Relaxed structures: AuCaBi

In AuCaBi, a fraction x of the Bi atoms was replaced by Sb. Every composition used one cell of 12 atoms with 4 of these sites, and the atoms and the lattice relaxed.

AuCaBi (F-43m), relaxed in WC (Quantum ESPRESSO):
{"group": "F-43m", "cell": {"a": 6.853}, "sites": [["Au", "4a", 0, 0, 0], ["Bi", "4c", 0.25, 0.25, 0.25], ["Ca", "4d", 0.25, 0.25, 0.75]]}

AuCaBi (F-43m), relaxed in r2SCAN-L (VASP):
{"group": "F-43m", "cell": {"a": 6.94}, "sites": [["Au", "4a", 0, 0, 0], ["Bi", "4c", 0.25, 0.25, 0.25], ["Ca", "4d", 0.25, 0.25, 0.75]]}

AuCaBi (F-43m), relaxed in HSEsol (our DFT code):
{"group": "F-43m", "cell": {"a": 6.83}, "sites": [["Au", "4a", 0, 0, 0], ["Bi", "4c", 0.25, 0.25, 0.25], ["Ca", "4d", 0.25, 0.25, 0.75]]}

AuCaBi (F-43m), relaxed in vdW-DF-cx (SIESTA):
{"group": "F-43m", "cell": {"a": 6.906}, "sites": [["Au", "4a", 0, 0, 0], ["Bi", "4c", 0.25, 0.25, 0.25], ["Ca", "4d", 0.25, 0.25, 0.75]]}

Au4Ca4Bi3Sb (P-43m), relaxed in PBEsol (our DFT code):
{"group": "P-43m", "cell": {"a": 6.81}, "sites": [["Au", "4e", 0.2452, 0.2452, 0.7548], ["Bi", "3c", 0, 0.5, 0.5], ["Ca", "1b", 0.5, 0.5, 0.5], ["Ca", "3d", 0, 0, 0.5], ["Sb", "1a", 0, 0, 0]]}

Au4Ca4Bi3Sb (P-43m), relaxed in HSE06 (our DFT code):
{"group": "P-43m", "cell": {"a": 6.875}, "sites": [["Au", "4e", 0.2453, 0.2453, 0.7547], ["Bi", "3c", 0, 0.5, 0.5], ["Ca", "1b", 0.5, 0.5, 0.5], ["Ca", "3d", 0, 0, 0.5], ["Sb", "1a", 0, 0, 0]]}

Au4Ca4Bi3Sb (P-43m), relaxed in vdW-DF-cx (SIESTA):
{"group": "P-43m", "cell": {"a": 6.87}, "sites": [["Au", "4e", 0.2459, 0.2459, 0.7541], ["Bi", "3c", 0, 0.5, 0.5], ["Ca", "1b", 0.5, 0.5, 0.5], ["Ca", "3d", 0, 0, 0.5], ["Sb", "1a", 0, 0, 0]]}

Au2Ca2BiSb (P-4m2), relaxed in r2SCAN (our DFT code):
{"group": "P-4m2", "cell": {"a": 4.832, "c": 6.838}, "sites": [["Au", "2g", 0, 0.5, 0.2588], ["Bi", "1a", 0, 0, 0], ["Ca", "1b", 0.5, 0.5, 0], ["Ca", "1d", 0, 0, 0.5], ["Sb", "1c", 0.5, 0.5, 0.5]]}

Au2Ca2BiSb (P-4m2), relaxed in PBEsol (our DFT code):
{"group": "P-4m2", "cell": {"a": 4.788, "c": 6.776}, "sites": [["Au", "2g", 0, 0.5, 0.2588], ["Bi", "1a", 0, 0, 0], ["Ca", "1b", 0.5, 0.5, 0], ["Ca", "1d", 0, 0, 0.5], ["Sb", "1c", 0.5, 0.5, 0.5]]}

Au2Ca2BiSb (P-4m2), relaxed in WC (Quantum ESPRESSO):
{"group": "P-4m2", "cell": {"a": 4.792, "c": 6.781}, "sites": [["Au", "2g", 0, 0.5, 0.259], ["Bi", "1a", 0, 0, 0], ["Ca", "1b", 0.5, 0.5, 0], ["Ca", "1d", 0, 0, 0.5], ["Sb", "1c", 0.5, 0.5, 0.5]]}

Au2Ca2BiSb (P-4m2), relaxed in r2SCAN-L (VASP):
{"group": "P-4m2", "cell": {"a": 4.853, "c": 6.868}, "sites": [["Au", "2g", 0, 0.5, 0.2578], ["Bi", "1a", 0, 0, 0], ["Ca", "1b", 0.5, 0.5, 0], ["Ca", "1d", 0, 0, 0.5], ["Sb", "1c", 0.5, 0.5, 0.5]]}

Au2Ca2BiSb (P-4m2), relaxed in r2SCAN+D3(BJ)-ATM (our DFT code):
{"group": "P-4m2", "cell": {"a": 4.808, "c": 6.803}, "sites": [["Au", "2g", 0, 0.5, 0.2588], ["Bi", "1a", 0, 0, 0], ["Ca", "1b", 0.5, 0.5, 0], ["Ca", "1d", 0, 0, 0.5], ["Sb", "1c", 0.5, 0.5, 0.5]]}

Au2Ca2BiSb (P-4m2), relaxed in HSE06 (our DFT code):
{"group": "P-4m2", "cell": {"a": 4.835, "c": 6.842}, "sites": [["Au", "2g", 0, 0.5, 0.2586], ["Bi", "1a", 0, 0, 0], ["Ca", "1b", 0.5, 0.5, 0], ["Ca", "1d", 0, 0, 0.5], ["Sb", "1c", 0.5, 0.5, 0.5]]}

Au2Ca2BiSb (P-4m2), relaxed in HSEsol (our DFT code):
{"group": "P-4m2", "cell": {"a": 4.78, "c": 6.764}, "sites": [["Au", "2g", 0, 0.5, 0.2587], ["Bi", "1a", 0, 0, 0], ["Ca", "1b", 0.5, 0.5, 0], ["Ca", "1d", 0, 0, 0.5], ["Sb", "1c", 0.5, 0.5, 0.5]]}

Au2Ca2BiSb (P-4m2), relaxed in vdW-DF-cx (SIESTA):
{"group": "P-4m2", "cell": {"a": 4.834, "c": 6.839}, "sites": [["Au", "2g", 0, 0.5, 0.2579], ["Bi", "1a", 0, 0, 0], ["Ca", "1b", 0.5, 0.5, 0], ["Ca", "1d", 0, 0, 0.5], ["Sb", "1c", 0.5, 0.5, 0.5]]}

Au4Ca4BiSb3 (P-43m), relaxed in vdW-DF-cx (SIESTA):
{"group": "P-43m", "cell": {"a": 6.803}, "sites": [["Au", "4e", 0.2463, 0.2463, 0.2463], ["Bi", "1b", 0.5, 0.5, 0.5], ["Ca", "1a", 0, 0, 0], ["Ca", "3c", 0, 0.5, 0.5], ["Sb", "3d", 0, 0, 0.5]]}

AuCaSb (F-43m), relaxed in r2SCAN (our DFT code):
{"group": "F-43m", "cell": {"a": 6.767}, "sites": [["Au", "4a", 0, 0, 0], ["Ca", "4d", 0.25, 0.25, 0.75], ["Sb", "4c", 0.25, 0.25, 0.25]]}

AuCaSb (F-43m), relaxed in WC (Quantum ESPRESSO):
{"group": "F-43m", "cell": {"a": 6.707}, "sites": [["Au", "4a", 0, 0, 0], ["Ca", "4d", 0.25, 0.25, 0.75], ["Sb", "4c", 0.25, 0.25, 0.25]]}

AuCaSb (F-43m), relaxed in r2SCAN-L (VASP):
{"group": "F-43m", "cell": {"a": 6.792}, "sites": [["Au", "4a", 0, 0, 0], ["Ca", "4d", 0.25, 0.25, 0.75], ["Sb", "4c", 0.25, 0.25, 0.25]]}

AuCaSb (F-43m), relaxed in r2SCAN+D3(BJ)-ATM (our DFT code):
{"group": "F-43m", "cell": {"a": 6.734}, "sites": [["Au", "4a", 0, 0, 0], ["Ca", "4d", 0.25, 0.25, 0.75], ["Sb", "4c", 0.25, 0.25, 0.25]]}

AuCaSb (F-43m), relaxed in HSE06 (our DFT code):
{"group": "F-43m", "cell": {"a": 6.77}, "sites": [["Au", "4a", 0, 0, 0], ["Ca", "4d", 0.25, 0.25, 0.75], ["Sb", "4c", 0.25, 0.25, 0.25]]}

AuCaSb (F-43m), relaxed in vdW-DF-cx (SIESTA):
{"group": "F-43m", "cell": {"a": 6.771}, "sites": [["Au", "4a", 0, 0, 0], ["Ca", "4d", 0.25, 0.25, 0.75], ["Sb", "4c", 0.25, 0.25, 0.25]]}
